Crystal record: YCoF5 (C2/c)

The starting structure is a calculated one from the Alexandria database (agm005748459).

The geometry is from HSE06 (VASP, 520 eV cutoff) under symmetry constraints. Values from r2SCAN (VASP), the machine-learned potential PET-OMat-S and PBEsol (VASP) follow a separate relaxation.

Computing times, on virtual CPUs of a shared Intel Xeon server
Method | k-points | One run
HSE06 (VASP) | 2×2×2 | not given
PBEsol (VASP) | 5×5×4 | not given
r2SCAN (VASP) | 5×5×4 | not given
PET-OMat-S | n/a | under 1 s on 1 CPU
PBEsol+DMFT (w2dynamics) | 6×6×6 | 23 min on 8 CPUs
One run is the wall time to compute the 14-atom cell from scratch, at fixed geometry with those k-points, plus any analysis of its bands, orbitals and charges, which differs between methods. Semilocal runs correct the energies, forces and stresses of HSE06 (VASP) for a coarse k-mesh, and a single run's time leaves them out. DMFT's k-points and times are for primitive cells, which can have fewer atoms, and one run covers its bands and all the iterations of its loop.

The HSE06 k-mesh is coarse, which can put its gap about 0.1 eV off. The spins were started parallel, and another order may lie lower.

Band gap (eV): HSE06 gives 5.06, r2SCAN gives 1.72, PBEsol gives 0.25
Formation energy (eV/atom): HSE06 gives −3.578, r2SCAN gives −3.491, PBEsol gives −3.041
Spin moment per atom (μB): HSE06 gives 0.43, r2SCAN gives 0.43, PBEsol gives 0.43
Volume per atom (Å³): HSE06 gives 14.71, r2SCAN gives 14.55, PET-OMat-S gives 15.01, PBEsol gives 14.35
Bulk modulus (GPa): PET-OMat-S gives 87

In HSE06 the valence edge is mainly Co d. Dynamical mean-field theory (PBEsol+DMFT in w2dynamics; U = 8.1 eV and J = 0.88 eV on Co d; a static U of 12 eV on F p) describes the paramagnet at 600 K. Such results depend on U and J. The paramagnet is an insulator, but the Monte Carlo doesn't settle the size of its gap. It has unscreened d moments of up to 2.9 μB.

At 0 K, PET-OMat-S finds no imaginary vibration in a supercell of 56 atoms.

The crystal is monoclinic (C2/c). Its primitive cell in POSCAR format:
YCoF5
1.0
4.487 -3.341 0.0051
4.487 3.341 0.0051
-3.0881 0 6.8634
F Co Y
10 2 2
Direct
0.8867 0.1133 0.25
0.1133 0.8867 0.75
0.6953 0.324 0.965
0.3047 0.676 0.035
0.676 0.3047 0.535
0.324 0.6953 0.465
0.2138 0.2672 0.6259
0.7862 0.7328 0.3741
0.7328 0.7862 0.8741
0.2672 0.2138 0.1259
0 0 0
0 0 0.5
0.5526 0.4474 0.25
0.4474 0.5526 0.75

Y has 7 F at 2.13 to 2.36 Å; Co has 6 F at 1.98 to 2.12 Å.